Relaxed structures: Zr3NbN4

The Zr and Nb atoms of Zr3NbN4 were arranged in different patterns on the sites that they share. All patterns used one cell of 16 atoms with 8 of these sites, and the atoms and the lattice relaxed.

Zr3NbN4 (P4/mmm), relaxed in r2SCAN (VASP):
{"group": "P4/mmm", "cell": {"a": 3.212, "c": 9.103}, "sites": [["N", "1a", 0, 0, 0], ["N", "1b", 0, 0, 0.5], ["N", "2h", 0.5, 0.5, 0.2509], ["Nb", "1d", 0.5, 0.5, 0.5], ["Zr", "1c", 0.5, 0.5, 0], ["Zr", "2g", 0, 0, 0.2576]]}

Zr3NbN4 (P4/mmm), relaxed in PBE (VASP):
{"group": "P4/mmm", "cell": {"a": 3.218, "c": 9.116}, "sites": [["N", "1a", 0, 0, 0], ["N", "1b", 0, 0, 0.5], ["N", "2h", 0.5, 0.5, 0.2517], ["Nb", "1d", 0.5, 0.5, 0.5], ["Zr", "1c", 0.5, 0.5, 0], ["Zr", "2g", 0, 0, 0.2565]]}

Zr3NbN4 (I4/mmm), relaxed in r2SCAN (VASP):
{"group": "I4/mmm", "cell": {"a": 4.533, "c": 18.273}, "sites": [["N", "2a", 0, 0, 0], ["N", "2b", 0, 0, 0.5], ["N", "4e", 0, 0, 0.2519], ["N", "8g", 0, 0.5, 0.1248], ["Nb", "4e", 0, 0, 0.1281], ["Zr", "4c", 0, 0.5, 0], ["Zr", "4d", 0, 0.5, 0.25], ["Zr", "4e", 0, 0, 0.376]]}

Zr3NbN4 (Imma), relaxed in r2SCAN (VASP):
{"group": "Imma", "cell": {"a": 4.542, "b": 4.544, "c": 18.195}, "sites": [["N", "4e", 0, 0.25, 0.063], ["N", "4e", 0, 0.25, 0.312], ["N", "4e", 0, 0.25, 0.5633], ["N", "4e", 0, 0.25, 0.8124], ["Nb", "4e", 0, 0.25, 0.69], ["Zr", "4e", 0, 0.25, 0.1893], ["Zr", "4e", 0, 0.25, 0.4351], ["Zr", "4e", 0, 0.25, 0.9369]]}

Zr3NbN4 (Imma), relaxed in PBE (VASP):
{"group": "Imma", "cell": {"a": 4.551, "b": 4.551, "c": 18.224}, "sites": [["N", "4e", 0, 0.25, 0.1879], ["N", "4e", 0, 0.25, 0.4371], ["N", "4e", 0, 0.25, 0.688], ["N", "4e", 0, 0.25, 0.9366], ["Nb", "4e", 0, 0.25, 0.8106], ["Zr", "4e", 0, 0.25, 0.0646], ["Zr", "4e", 0, 0.25, 0.3109], ["Zr", "4e", 0, 0.25, 0.5632]]}
